Relaxed structures: ZnV2O4

In ZnV2O4, one V atom in 8 was replaced by Zr or Mo. All runs used one cell of 28 atoms, in which the atoms and the lattice relaxed.

ZnV2O4 (I41/amd), spin-polarized, relaxed in r2SCAN:
{"group": "I4_1/amd", "origin": 2, "cell": {"a": 5.848, "c": 8.545}, "sites": [["O", "16h", 0, 0.0173, 0.2614], ["V", "8d", 0, 0, 0.5], ["Zn", "4a", 0, 0.25, 0.875]]}

Zr substituting for V in ZnV2O4 (I41/amd), 1 in 8, spin-polarized, relaxed in PBEsol:
{"group": "P2/m", "cell": {"a": 5.936, "b": 5.873, "c": 8.43, "beta": 90.79}, "sites": [["O", "2m", 0.0303, 0, 0.251], ["O", "2m", 0.4779, 0, 0.2567], ["O", "2n", 0.0185, 0.5, 0.2396], ["O", "2n", 0.4928, 0.5, 0.2382], ["O", "4o", 0.2506, 0.2708, 0.0048], ["O", "4o", 0.2576, 0.2411, 0.485], ["V", "1b", 0, 0.5, 0], ["V", "1e", 0.5, 0.5, 0], ["V", "1g", 0.5, 0, 0.5], ["V", "4o", 0.2584, 0.2638, 0.2415], ["Zn", "2m", 0.2524, 0, 0.8741], ["Zn", "2n", 0.2453, 0.5, 0.6258], ["Zr", "1c", 0, 0, 0.5]]}

Zr substituting for V in ZnV2O4 (I41/amd), 1 in 8, spin-polarized, relaxed in r2SCAN (doubtful):
{"group": "P2/m", "cell": {"a": 6.01, "b": 5.893, "c": 8.54, "beta": 90.41}, "sites": [["O", "2m", 0.0261, 0, 0.2544], ["O", "2m", 0.4846, 0, 0.2649], ["O", "2n", 0.0164, 0.5, 0.235], ["O", "2n", 0.4888, 0.5, 0.2384], ["O", "4o", 0.2543, 0.2714, 0.0072], ["O", "4o", 0.2562, 0.239, 0.4895], ["V", "1b", 0, 0.5, 0], ["V", "1e", 0.5, 0.5, 0], ["V", "1g", 0.5, 0, 0.5], ["V", "4o", 0.2574, 0.2612, 0.2455], ["Zn", "2m", 0.2521, 0, 0.8754], ["Zn", "2n", 0.2487, 0.5, 0.631], ["Zr", "1c", 0, 0, 0.5]]}

Zr substituting for V in ZnV2O4 (I41/amd), 1 in 8, spin-polarized, relaxed in HSE06 (doubtful):
{"group": "P2/m", "cell": {"a": 6.017, "b": 5.923, "c": 8.568, "beta": 90.33}, "sites": [["O", "2m", 0.0227, 0, 0.2565], ["O", "2m", 0.4852, 0, 0.2664], ["O", "2n", 0.0211, 0.5, 0.2339], ["O", "2n", 0.482, 0.5, 0.2377], ["O", "4o", 0.2537, 0.2726, 0.0073], ["O", "4o", 0.2554, 0.2356, 0.4907], ["V", "1b", 0, 0.5, 0], ["V", "1e", 0.5, 0.5, 0], ["V", "1g", 0.5, 0, 0.5], ["V", "4o", 0.2565, 0.2534, 0.2457], ["Zn", "2m", 0.2529, 0, 0.8776], ["Zn", "2n", 0.2511, 0.5, 0.6328], ["Zr", "1c", 0, 0, 0.5]]}

Mo substituting for V in ZnV2O4 (I41/amd), 1 in 8, spin-polarized, relaxed in PBEsol:
{"group": "P2/m", "cell": {"a": 5.854, "b": 5.868, "c": 8.356, "beta": 92.38}, "sites": [["Mo", "1g", 0.5, 0, 0.5], ["O", "2m", 0.0265, 0, 0.261], ["O", "2m", 0.4938, 0, 0.7511], ["O", "2n", 0.0424, 0.5, 0.2395], ["O", "2n", 0.4851, 0.5, 0.2432], ["O", "4o", 0.2407, 0.2398, 0.4978], ["O", "4o", 0.2501, 0.2698, 0.0163], ["V", "1b", 0, 0.5, 0], ["V", "1c", 0, 0, 0.5], ["V", "1e", 0.5, 0.5, 0], ["V", "4o", 0.2685, 0.2372, 0.2604], ["Zn", "2m", 0.2356, 0, 0.8869], ["Zn", "2n", 0.2261, 0.5, 0.6377]]}
